Relaxed structures: ZrPtSe2Te2

In ZrPtSe2Te2, one Se atom in 8 (next to 3 Zr) was replaced by Cl, Sb or Bi. All runs used one cell of 24 atoms, in which the atoms and the lattice relaxed.

ZrPtSe2Te2 (P3m1), relaxed in rVV10:
{"group": "P3m1", "cell": {"a": 3.935, "c": 11.868}, "sites": [["Pt", "1a", 0, 0, 0.9952], ["Se", "1c", "2/3", "1/3", 0.3629], ["Se", "1c", "2/3", "1/3", 0.885], ["Te", "1b", "1/3", "2/3", 0.1161], ["Te", "1b", "1/3", "2/3", 0.6492], ["Zr", "1a", 0, 0, 0.4916]]}

Cl substituting for Se (next to 3 Zr) in ZrPtSe2Te2 (P3m1), 1 in 8, relaxed in r2SCAN+D3(BJ):
{"group": "P3m1", "cell": {"a": 7.702, "c": 12.065}, "sites": [["Cl", "1a", 0, 0, 0.3729], ["Pt", "1b", "1/3", "2/3", 0.9959], ["Pt", "3d", 0.3333, 0.1666, 0.9942], ["Se", "1a", 0, 0, 0.8875], ["Se", "3d", 0.0011, 0.5006, 0.8882], ["Se", "3d", 0.501, 0.002, 0.3649], ["Te", "1c", "2/3", "1/3", 0.1112], ["Te", "1c", "2/3", "1/3", 0.6486], ["Te", "3d", 0.1658, 0.3316, 0.1114], ["Te", "3d", 0.1659, 0.3319, 0.6444], ["Zr", "1b", "1/3", "2/3", 0.4911], ["Zr", "3d", 0.3419, 0.1709, 0.4946]]}

Cl substituting for Se (next to 3 Zr) in ZrPtSe2Te2 (P3m1), 1 in 8, relaxed in rVV10:
{"group": "P3m1", "cell": {"a": 7.838, "c": 12.013}, "sites": [["Cl", "1a", 0, 0, 0.3714], ["Pt", "1b", "1/3", "2/3", 0.9963], ["Pt", "3d", 0.3333, 0.1666, 0.9942], ["Se", "1a", 0, 0, 0.8843], ["Se", "3d", 0.0012, 0.5006, 0.8853], ["Se", "3d", 0.5008, 0.0016, 0.3623], ["Te", "1c", "2/3", "1/3", 0.1148], ["Te", "1c", "2/3", "1/3", 0.6508], ["Te", "3d", 0.1657, 0.3313, 0.1151], ["Te", "3d", 0.166, 0.3319, 0.6464], ["Zr", "1b", "1/3", "2/3", 0.4905], ["Zr", "3d", 0.3424, 0.1712, 0.4941]]}

Cl substituting for Se (next to 3 Zr) in ZrPtSe2Te2 (P3m1), 1 in 8, relaxed in HSE06+D3(BJ):
{"group": "P3m1", "cell": {"a": 7.587, "c": 11.385}, "sites": [["Cl", "1a", 0, 0, 0.3669], ["Pt", "1b", "1/3", "2/3", 0.9951], ["Pt", "3d", 0.3333, 0.1666, 0.9922], ["Se", "1a", 0, 0, 0.8806], ["Se", "3d", 0.0016, 0.5008, 0.8818], ["Se", "3d", 0.501, 0.0019, 0.3567], ["Te", "1c", "2/3", "1/3", 0.1166], ["Te", "1c", "2/3", "1/3", 0.6581], ["Te", "3d", 0.1654, 0.3308, 0.1169], ["Te", "3d", 0.166, 0.3321, 0.6539], ["Zr", "1b", "1/3", "2/3", 0.4917], ["Zr", "3d", 0.3409, 0.1705, 0.4955]]}

Sb substituting for Se (next to 3 Zr) in ZrPtSe2Te2 (P3m1), 1 in 8, relaxed in r2SCAN+D3(BJ):
{"group": "P3m1", "cell": {"a": 7.768, "c": 11.679}, "sites": [["Pt", "1b", "1/3", "2/3", 0.9937], ["Pt", "3d", 0.3335, 0.1667, 0.9971], ["Sb", "1a", 0, 0, 0.3387], ["Se", "1a", 0, 0, 0.8888], ["Se", "3d", 0.0023, 0.5012, 0.3646], ["Se", "3d", 0.501, 0.0019, 0.8879], ["Te", "1c", "2/3", "1/3", 0.1157], ["Te", "1c", "2/3", "1/3", 0.6511], ["Te", "3d", 0.166, 0.332, 0.6493], ["Te", "3d", 0.1671, 0.3341, 0.1154], ["Zr", "1b", "1/3", "2/3", 0.4922], ["Zr", "3d", 0.3371, 0.1686, 0.4923]]}

Sb substituting for Se (next to 3 Zr) in ZrPtSe2Te2 (P3m1), 1 in 8, relaxed in rVV10:
{"group": "P3m1", "cell": {"a": 7.902, "c": 11.807}, "sites": [["Pt", "1b", "1/3", "2/3", 0.9929], ["Pt", "3d", 0.3336, 0.1668, 0.9962], ["Sb", "1a", 0, 0, 0.3406], ["Se", "1a", 0, 0, 0.8862], ["Se", "3d", 0.0023, 0.5011, 0.3651], ["Se", "3d", 0.5009, 0.0018, 0.8853], ["Te", "1c", "2/3", "1/3", 0.1171], ["Te", "1c", "2/3", "1/3", 0.6524], ["Te", "3d", 0.166, 0.332, 0.6501], ["Te", "3d", 0.1672, 0.3344, 0.1165], ["Zr", "1b", "1/3", "2/3", 0.4926], ["Zr", "3d", 0.3378, 0.1689, 0.4929]]}

Sb substituting for Se (next to 3 Zr) in ZrPtSe2Te2 (P3m1), 1 in 8, relaxed in HSE06+D3(BJ):
{"group": "P3m1", "cell": {"a": 7.636, "c": 11.191}, "sites": [["Pt", "1b", "1/3", "2/3", 0.9915], ["Pt", "3d", 0.3336, 0.1668, 0.9957], ["Sb", "1a", 0, 0, 0.334], ["Se", "1a", 0, 0, 0.8838], ["Se", "3d", 0.0019, 0.5009, 0.3579], ["Se", "3d", 0.501, 0.0021, 0.8827], ["Te", "1c", "2/3", "1/3", 0.1204], ["Te", "1c", "2/3", "1/3", 0.6588], ["Te", "3d", 0.1662, 0.3325, 0.6569], ["Te", "3d", 0.1673, 0.3347, 0.1196], ["Zr", "1b", "1/3", "2/3", 0.4929], ["Zr", "3d", 0.3377, 0.1689, 0.4935]]}

Bi substituting for Se (next to 3 Zr) in ZrPtSe2Te2 (P3m1), 1 in 8, relaxed in r2SCAN+D3(BJ):
{"group": "P3m1", "cell": {"a": 7.772, "c": 11.755}, "sites": [["Bi", "1a", 0, 0, 0.3339], ["Pt", "1b", "1/3", "2/3", 0.9922], ["Pt", "3d", 0.3336, 0.1668, 0.9963], ["Se", "1a", 0, 0, 0.8888], ["Se", "3d", 0.0022, 0.5011, 0.3666], ["Se", "3d", 0.5011, 0.0023, 0.8877], ["Te", "1c", "2/3", "1/3", 0.1145], ["Te", "1c", "2/3", "1/3", 0.6527], ["Te", "3d", 0.1658, 0.3317, 0.6493], ["Te", "3d", 0.1674, 0.3348, 0.1136], ["Zr", "1b", "1/3", "2/3", 0.4935], ["Zr", "3d", 0.3402, 0.1701, 0.4946]]}

Bi substituting for Se (next to 3 Zr) in ZrPtSe2Te2 (P3m1), 1 in 8, relaxed in rVV10:
{"group": "P3m1", "cell": {"a": 7.905, "c": 11.875}, "sites": [["Bi", "1a", 0, 0, 0.3349], ["Pt", "1b", "1/3", "2/3", 0.9912], ["Pt", "3d", 0.3337, 0.1669, 0.9955], ["Se", "1a", 0, 0, 0.8861], ["Se", "3d", 0.0022, 0.5011, 0.3669], ["Se", "3d", 0.5011, 0.0022, 0.885], ["Te", "1c", "2/3", "1/3", 0.1161], ["Te", "1c", "2/3", "1/3", 0.6545], ["Te", "3d", 0.1658, 0.3315, 0.6502], ["Te", "3d", 0.1675, 0.3351, 0.1148], ["Zr", "1b", "1/3", "2/3", 0.4938], ["Zr", "3d", 0.3415, 0.1708, 0.4954]]}

Bi substituting for Se (next to 3 Zr) in ZrPtSe2Te2 (P3m1), 1 in 8, relaxed in HSE06+D3(BJ):
{"group": "P3m1", "cell": {"a": 7.642, "c": 11.257}, "sites": [["Bi", "1a", 0, 0, 0.331], ["Pt", "1b", "1/3", "2/3", 0.9892], ["Pt", "3d", 0.3338, 0.1669, 0.9947], ["Se", "1a", 0, 0, 0.8836], ["Se", "3d", 0.0017, 0.5008, 0.3601], ["Se", "3d", 0.5013, 0.0026, 0.8821], ["Te", "1c", "2/3", "1/3", 0.1192], ["Te", "1c", "2/3", "1/3", 0.6606], ["Te", "3d", 0.1662, 0.3323, 0.6573], ["Te", "3d", 0.1681, 0.3361, 0.1172], ["Zr", "1b", "1/3", "2/3", 0.4941], ["Zr", "3d", 0.3408, 0.1704, 0.4961]]}
